Relaxed structures: MgCdO2

In MgCdO2, every Mg atom was replaced by Ca, Sr or Ba. Each began in the structure of MgCdO2, and the atoms and the lattice relaxed within its symmetry.

MgCdO2 (R-3m), relaxed in LDA (GPAW):
{"group": "R-3m", "cell": {"a": 3.101, "c": 15.487}, "sites": [["Cd", "3b", 0, 0, 0.5], ["Mg", "3a", 0, 0, 0], ["O", "6c", 0, 0, 0.2604]]}

CaCdO2 (R-3m), relaxed in LDA (GPAW):
{"group": "R-3m", "cell": {"a": 3.338, "c": 15.773}, "sites": [["Ca", "3a", 0, 0, 0], ["Cd", "3b", 0, 0, 0.5], ["O", "6c", 0, 0, 0.2506]]}

SrCdO2 (R-3m), relaxed in r2SCAN (VASP):
{"group": "R-3m", "cell": {"a": 3.531, "c": 16.648}, "sites": [["Cd", "3b", 0, 0, 0.5], ["O", "6c", 0, 0, 0.2451], ["Sr", "3a", 0, 0, 0]]}

SrCdO2 (R-3m), relaxed in LDA (GPAW):
{"group": "R-3m", "cell": {"a": 3.474, "c": 16.194}, "sites": [["Cd", "3b", 0, 0, 0.5], ["O", "6c", 0, 0, 0.2446], ["Sr", "3a", 0, 0, 0]]}

BaCdO2 (R-3m), unstable to distortion according to a learned potential, relaxed in PBEsol (Quantum ESPRESSO):
{"group": "R-3m", "cell": {"a": 3.65, "c": 17.074}, "sites": [["Ba", "3a", 0, 0, 0], ["Cd", "3b", 0, 0, 0.5], ["O", "6c", 0, 0, 0.2391]]}

BaCdO2 (R-3m), unstable to distortion according to a learned potential, relaxed in LDA (GPAW):
{"group": "R-3m", "cell": {"a": 3.607, "c": 16.828}, "sites": [["Ba", "3a", 0, 0, 0], ["Cd", "3b", 0, 0, 0.5], ["O", "6c", 0, 0, 0.238]]}
